Relaxed structures: Ba2LaTaO6

In Ba2LaTaO6, one Ba atom in 8 was replaced by Zr, Hf or Ac. All runs used one cell of 40 atoms, in which the atoms and the lattice relaxed.

Ba2LaTaO6 (R-3), relaxed in SOGGA (VASP):
{"group": "R-3", "cell": {"a": 6.11, "c": 14.615}, "sites": [["Ba", "6c", 0, 0, 0.2532], ["La", "3a", 0, 0, 0], ["O", "18f", 0.0335, 0.5821, 0.2453], ["Ta", "3b", 0, 0, 0.5]]}

Ba2LaTaO6 (R-3), relaxed in vdW-DF2 (SIESTA):
{"group": "R-3", "cell": {"a": 6.296, "c": 15.197}, "sites": [["Ba", "6c", 0, 0, 0.2519], ["La", "3a", 0, 0, 0], ["O", "18f", 0.0331, 0.5733, 0.244], ["Ta", "3b", 0, 0, 0.5]]}

Zr substituting for Ba in Ba2LaTaO6 (R-3), 1 in 8, relaxed in r2SCAN (our DFT code):
{"group": "R3", "cell": {"a": 12.293, "c": 14.562}, "sites": [["Ba", "3a", 0, 0, 0.7448], ["Ba", "9b", 0.0057, 0.4984, 0.7478], ["Ba", "9b", 0.1662, 0.3401, 0.5817], ["La", "3a", 0, 0, 0.0088], ["La", "9b", 0.1613, 0.8267, 0.3296], ["O", "9b", 0.0116, 0.7186, 0.7683], ["O", "9b", 0.0159, 0.2257, 0.7551], ["O", "9b", 0.0366, 0.1507, 0.4116], ["O", "9b", 0.0508, 0.3803, 0.9026], ["O", "9b", 0.0706, 0.8777, 0.9166], ["O", "9b", 0.1522, 0.1129, 0.5728], ["O", "9b", 0.1672, 0.6944, 0.9168], ["O", "9b", 0.1974, 0.0702, 0.0739], ["Ta", "3a", 0, 0, 0.4977], ["Ta", "9b", 0.1662, 0.3394, 0.8344], ["Zr", "3a", 0, 0, 0.3147]]}

Zr substituting for Ba in Ba2LaTaO6 (R-3), 1 in 8, relaxed in PBEsol (our DFT code):
{"group": "R3", "cell": {"a": 12.207, "c": 14.441}, "sites": [["Ba", "3a", 0, 0, 0.741], ["Ba", "9b", 0.0048, 0.497, 0.7476], ["Ba", "9b", 0.166, 0.3402, 0.5815], ["La", "3a", 0, 0, 0.0077], ["La", "9b", 0.0003, 0.507, 0.9965], ["O", "9b", 0.011, 0.7157, 0.7686], ["O", "9b", 0.0151, 0.2245, 0.7554], ["O", "9b", 0.036, 0.1501, 0.4119], ["O", "9b", 0.0498, 0.3798, 0.9036], ["O", "9b", 0.069, 0.8747, 0.9179], ["O", "9b", 0.1522, 0.1142, 0.5749], ["O", "9b", 0.1728, 0.6934, 0.9156], ["O", "9b", 0.1975, 0.068, 0.0723], ["Ta", "3a", 0, 0, 0.4988], ["Ta", "9b", 0.1663, 0.3398, 0.8342], ["Zr", "3a", 0, 0, 0.3123]]}

Zr substituting for Ba in Ba2LaTaO6 (R-3), 1 in 8, relaxed in SOGGA (VASP):
{"group": "R3", "cell": {"a": 12.183, "c": 14.397}, "sites": [["Ba", "3a", 0, 0, 0.741], ["Ba", "9b", 0.0045, 0.4964, 0.7476], ["Ba", "9b", 0.1657, 0.3399, 0.5814], ["La", "3a", 0, 0, 0.0079], ["La", "9b", 0.0004, 0.5075, 0.9965], ["O", "9b", 0.0109, 0.7153, 0.7686], ["O", "9b", 0.0145, 0.2245, 0.7554], ["O", "9b", 0.0364, 0.1504, 0.4121], ["O", "9b", 0.0499, 0.38, 0.9043], ["O", "9b", 0.0685, 0.8745, 0.918], ["O", "9b", 0.1526, 0.1142, 0.5752], ["O", "9b", 0.1736, 0.6932, 0.9153], ["O", "9b", 0.1975, 0.0676, 0.0719], ["Ta", "3a", 0, 0, 0.4988], ["Ta", "9b", 0.1663, 0.3398, 0.8342], ["Zr", "3a", 0, 0, 0.3117]]}

Zr substituting for Ba in Ba2LaTaO6 (R-3), 1 in 8, relaxed in r2SCAN+rVV10+SOC (our DFT code):
{"group": "R3", "cell": {"a": 12.255, "c": 14.482}, "sites": [["Ba", "3a", 0, 0, 0.7454], ["Ba", "9b", 0.0052, 0.4977, 0.7479], ["Ba", "9b", 0.1657, 0.3393, 0.5815], ["La", "3a", 0, 0, 0.0093], ["La", "9b", 0.1606, 0.8261, 0.3296], ["O", "9b", 0.0114, 0.7176, 0.7684], ["O", "9b", 0.0157, 0.2254, 0.7552], ["O", "9b", 0.0368, 0.151, 0.4119], ["O", "9b", 0.051, 0.38, 0.9035], ["O", "9b", 0.0696, 0.8767, 0.9167], ["O", "9b", 0.1522, 0.1128, 0.5731], ["O", "9b", 0.169, 0.6938, 0.9162], ["O", "9b", 0.198, 0.0697, 0.0733], ["Ta", "3a", 0, 0, 0.4974], ["Ta", "9b", 0.1661, 0.3393, 0.8344], ["Zr", "3a", 0, 0, 0.3127]]}

Hf substituting for Ba in Ba2LaTaO6 (R-3), 1 in 8, relaxed in r2SCAN (our DFT code):
{"group": "R3", "cell": {"a": 12.281, "c": 14.542}, "sites": [["Ba", "3a", 0, 0, 0.7398], ["Ba", "9b", 0.0048, 0.497, 0.7479], ["Ba", "9b", 0.1659, 0.3397, 0.5815], ["Hf", "3a", 0, 0, 0.3135], ["La", "3a", 0, 0, 0.0073], ["La", "9b", 0.0007, 0.5076, 0.9962], ["O", "9b", 0.0122, 0.717, 0.7695], ["O", "9b", 0.0165, 0.2265, 0.7556], ["O", "9b", 0.0366, 0.1499, 0.4108], ["O", "9b", 0.0498, 0.3802, 0.9028], ["O", "9b", 0.071, 0.8746, 0.9179], ["O", "9b", 0.1532, 0.1131, 0.5736], ["O", "9b", 0.1766, 0.6946, 0.917], ["O", "9b", 0.1967, 0.0693, 0.0733], ["Ta", "3a", 0, 0, 0.4982], ["Ta", "9b", 0.1657, 0.3405, 0.8342]]}

Hf substituting for Ba in Ba2LaTaO6 (R-3), 1 in 8, relaxed in PBEsol (our DFT code):
{"group": "R3", "cell": {"a": 12.197, "c": 14.432}, "sites": [["Ba", "3a", 0, 0, 0.7368], ["Ba", "9b", 0.004, 0.4958, 0.7477], ["Ba", "9b", 0.166, 0.3401, 0.5815], ["Hf", "3a", 0, 0, 0.3104], ["La", "3a", 0, 0, 0.0061], ["La", "9b", 0.0021, 0.509, 0.9965], ["O", "9b", 0.0117, 0.7147, 0.7696], ["O", "9b", 0.0152, 0.2251, 0.756], ["O", "9b", 0.0359, 0.1488, 0.4111], ["O", "9b", 0.0493, 0.38, 0.904], ["O", "9b", 0.0694, 0.8723, 0.9191], ["O", "9b", 0.1529, 0.1141, 0.5756], ["O", "9b", 0.1792, 0.1525, 0.2487], ["O", "9b", 0.1968, 0.0672, 0.0719], ["Ta", "3a", 0, 0, 0.4999], ["Ta", "9b", 0.1657, 0.3404, 0.8339]]}

Hf substituting for Ba in Ba2LaTaO6 (R-3), 1 in 8, relaxed in SOGGA (VASP):
{"group": "R3", "cell": {"a": 12.167, "c": 14.391}, "sites": [["Ba", "3a", 0, 0, 0.7372], ["Ba", "9b", 0.0036, 0.4951, 0.7478], ["Ba", "9b", 0.1657, 0.34, 0.5815], ["Hf", "3a", 0, 0, 0.3101], ["La", "3a", 0, 0, 0.0062], ["La", "9b", 0.0023, 0.5097, 0.9966], ["O", "9b", 0.0116, 0.7143, 0.7695], ["O", "9b", 0.0145, 0.2253, 0.7561], ["O", "9b", 0.036, 0.1483, 0.4106], ["O", "9b", 0.0492, 0.3803, 0.9046], ["O", "9b", 0.0691, 0.8722, 0.9192], ["O", "9b", 0.1534, 0.114, 0.5758], ["O", "9b", 0.1774, 0.1508, 0.2482], ["O", "9b", 0.1968, 0.0667, 0.0714], ["Ta", "3a", 0, 0, 0.5001], ["Ta", "9b", 0.1658, 0.3408, 0.8341]]}

Hf substituting for Ba in Ba2LaTaO6 (R-3), 1 in 8, relaxed in r2SCAN+rVV10+SOC (our DFT code):
{"group": "R3", "cell": {"a": 12.242, "c": 14.469}, "sites": [["Ba", "3a", 0, 0, 0.7418], ["Ba", "9b", 0.0044, 0.4964, 0.748], ["Ba", "9b", 0.1656, 0.3392, 0.5815], ["Hf", "3a", 0, 0, 0.3117], ["La", "3a", 0, 0, 0.0079], ["La", "9b", 0.0007, 0.5081, 0.9963], ["O", "9b", 0.012, 0.7162, 0.7696], ["O", "9b", 0.0159, 0.2261, 0.7557], ["O", "9b", 0.0366, 0.1496, 0.4107], ["O", "9b", 0.0501, 0.3802, 0.9036], ["O", "9b", 0.0702, 0.8745, 0.9178], ["O", "9b", 0.1531, 0.113, 0.5738], ["O", "9b", 0.1774, 0.6942, 0.9161], ["O", "9b", 0.1974, 0.0689, 0.0727], ["Ta", "3a", 0, 0, 0.4984], ["Ta", "9b", 0.1658, 0.3405, 0.8343]]}

Hf substituting for Ba in Ba2LaTaO6 (R-3), 1 in 8, relaxed in vdW-DF2 (SIESTA):
{"group": "R3", "cell": {"a": 12.574, "c": 14.964}, "sites": [["Ba", "3a", 0, 0, 0.7449], ["Ba", "9b", 0.0061, 0.4997, 0.7483], ["Ba", "9b", 0.1672, 0.3405, 0.5821], ["Hf", "3a", 0, 0, 0.3164], ["La", "3a", 0, 0, 0.0073], ["La", "9b", 0.1618, 0.8281, 0.3299], ["O", "9b", 0.0113, 0.7191, 0.7687], ["O", "9b", 0.0163, 0.2265, 0.7546], ["O", "9b", 0.0356, 0.1488, 0.4099], ["O", "9b", 0.0498, 0.3805, 0.9007], ["O", "9b", 0.0718, 0.878, 0.9164], ["O", "9b", 0.1529, 0.1137, 0.5731], ["O", "9b", 0.1701, 0.6946, 0.9178], ["O", "9b", 0.1961, 0.0713, 0.0748], ["Ta", "3a", 0, 0, 0.4998], ["Ta", "9b", 0.1657, 0.34, 0.8342]]}

Ac substituting for Ba in Ba2LaTaO6 (R-3), 1 in 8, relaxed in r2SCAN (our DFT code):
{"group": "R3", "cell": {"a": 12.331, "c": 14.712}, "sites": [["Ac", "3a", 0, 0, 0.2609], ["Ba", "3a", 0, 0, 0.7467], ["Ba", "9b", 0.0017, 0.4997, 0.7477], ["Ba", "9b", 0.1665, 0.3371, 0.5875], ["La", "3a", 0, 0, 0.9997], ["La", "9b", 0.1663, 0.8306, 0.3336], ["O", "9b", 0.0163, 0.7262, 0.7592], ["O", "9b", 0.0185, 0.2296, 0.755], ["O", "9b", 0.04, 0.1445, 0.4128], ["O", "9b", 0.0588, 0.3803, 0.9095], ["O", "9b", 0.065, 0.8766, 0.9142], ["O", "9b", 0.1355, 0.6847, 0.9142], ["O", "9b", 0.1496, 0.1082, 0.5736], ["O", "9b", 0.1806, 0.0611, 0.0899], ["Ta", "3a", 0, 0, 0.4981], ["Ta", "9b", 0.1666, 0.3355, 0.8342]]}

Ac substituting for Ba in Ba2LaTaO6 (R-3), 1 in 8, relaxed in PBEsol (our DFT code):
{"group": "R3", "cell": {"a": 12.264, "c": 14.563}, "sites": [["Ac", "3a", 0, 0, 0.2615], ["Ba", "3a", 0, 0, 0.7456], ["Ba", "9b", 0.0017, 0.4998, 0.7473], ["Ba", "9b", 0.1669, 0.3372, 0.5886], ["La", "3a", 0, 0, 0.9997], ["La", "9b", 0.1663, 0.8308, 0.3337], ["O", "9b", 0.0161, 0.7242, 0.7584], ["O", "9b", 0.0184, 0.2272, 0.7543], ["O", "9b", 0.0377, 0.1443, 0.4118], ["O", "9b", 0.0566, 0.3781, 0.91], ["O", "9b", 0.0628, 0.8744, 0.9152], ["O", "9b", 0.1367, 0.6845, 0.9148], ["O", "9b", 0.1499, 0.1103, 0.5742], ["O", "9b", 0.1807, 0.0592, 0.0892], ["Ta", "3a", 0, 0, 0.4982], ["Ta", "9b", 0.1665, 0.3353, 0.8342]]}

Ac substituting for Ba in Ba2LaTaO6 (R-3), 1 in 8, relaxed in SOGGA (VASP):
{"group": "R3", "cell": {"a": 12.242, "c": 14.521}, "sites": [["Ac", "3a", 0, 0, 0.2605], ["Ba", "3a", 0, 0, 0.7451], ["Ba", "9b", 0.0016, 0.4997, 0.7472], ["Ba", "9b", 0.1666, 0.3366, 0.5886], ["La", "3a", 0, 0, 0.9993], ["La", "9b", 0.1663, 0.8308, 0.3337], ["O", "9b", 0.0163, 0.7241, 0.7578], ["O", "9b", 0.0183, 0.2273, 0.7542], ["O", "9b", 0.038, 0.1446, 0.4118], ["O", "9b", 0.0566, 0.378, 0.9106], ["O", "9b", 0.0622, 0.8739, 0.9154], ["O", "9b", 0.1365, 0.6841, 0.9148], ["O", "9b", 0.1501, 0.1102, 0.5745], ["O", "9b", 0.1797, 0.0584, 0.0896], ["Ta", "3a", 0, 0, 0.4979], ["Ta", "9b", 0.1667, 0.3354, 0.8343]]}

Ac substituting for Ba in Ba2LaTaO6 (R-3), 1 in 8, relaxed in r2SCAN+rVV10+SOC (our DFT code):
{"group": "R3", "cell": {"a": 12.294, "c": 14.641}, "sites": [["Ac", "3a", 0, 0, 0.2588], ["Ba", "3a", 0, 0, 0.7461], ["Ba", "9b", 0.0013, 0.4995, 0.748], ["Ba", "9b", 0.1662, 0.336, 0.5872], ["La", "3a", 0, 0, 0.9989], ["La", "9b", 0.1663, 0.8306, 0.3338], ["O", "9b", 0.0168, 0.7257, 0.7585], ["O", "9b", 0.0187, 0.2295, 0.7549], ["O", "9b", 0.0402, 0.145, 0.4131], ["O", "9b", 0.0586, 0.3796, 0.91], ["O", "9b", 0.0639, 0.8751, 0.9144], ["O", "9b", 0.1356, 0.6841, 0.9141], ["O", "9b", 0.1498, 0.1081, 0.574], ["O", "9b", 0.1793, 0.0599, 0.0906], ["Ta", "3a", 0, 0, 0.4979], ["Ta", "9b", 0.1668, 0.3357, 0.8342]]}
